Relaxed structures: HfNbV2O8

Biaxial strain was applied to HfNbV2O8 in the (001) plane. Positive strain is tensile. Indices refer to the conventional cell of the ordered crystal (P2/m). The atoms and the rest of the lattice relaxed, so that the only stress is the imposed one.

HfNbV2O8 (P2/m), +1.5% biaxial strain in the (001) plane, spin-polarized, relaxed in LDA (VASP):
{"group": "P2/m", "cell": {"a": 4.68, "b": 3.056, "c": 9.043, "beta": 90.28}, "sites": [["Hf", "1h", 0.5, 0.5, 0.5], ["Nb", "1e", 0.5, 0.5, 0], ["O", "2m", 0.3005, 0, 0.6067], ["O", "2m", 0.3067, 0, 0.1018], ["O", "2n", 0.1784, 0.5, 0.3411], ["O", "2n", 0.1876, 0.5, 0.8524], ["V", "2m", 0.0018, 0, 0.7481]]}

HfNbV2O8 (P2/m), +3% biaxial strain in the (001) plane, spin-polarized, relaxed in LDA (VASP):
{"group": "P2/m", "cell": {"a": 4.749, "b": 3.101, "c": 8.861, "beta": 90.23}, "sites": [["Hf", "1h", 0.5, 0.5, 0.5], ["Nb", "1e", 0.5, 0.5, 0], ["O", "2m", 0.3044, 0, 0.6079], ["O", "2m", 0.3124, 0, 0.1033], ["O", "2n", 0.1736, 0.5, 0.3427], ["O", "2n", 0.1849, 0.5, 0.854], ["V", "2m", 0.002, 0, 0.7477]]}

HfNbV2O8 (P2/m), +4.5% biaxial strain in the (001) plane, spin-polarized, relaxed in LDA (VASP):
{"group": "P2/m", "cell": {"a": 4.818, "b": 3.146, "c": 8.691, "beta": 90.13}, "sites": [["Hf", "1h", 0.5, 0.5, 0.5], ["Nb", "1e", 0.5, 0.5, 0], ["O", "2m", 0.3063, 0, 0.6082], ["O", "2m", 0.316, 0, 0.1042], ["O", "2n", 0.1709, 0.5, 0.3436], ["O", "2n", 0.1841, 0.5, 0.8548], ["V", "2m", 0.0019, 0, 0.7472]]}

HfNbV2O8 (P2/m), +4.5% biaxial strain in the (001) plane, other dimensions held, spin-polarized, relaxed in LDA (VASP):
{"group": "P2/m", "cell": {"a": 4.818, "b": 3.146, "c": 9.234, "beta": 90.3}, "sites": [["Hf", "1h", 0.5, 0.5, 0.5], ["Nb", "1e", 0.5, 0.5, 0], ["O", "2m", 0.3027, 0, 0.6033], ["O", "2m", 0.3107, 0, 0.0976], ["O", "2n", 0.1753, 0.5, 0.3397], ["O", "2n", 0.1944, 0.5, 0.8505], ["V", "2m", 0.0059, 0, 0.746]]}
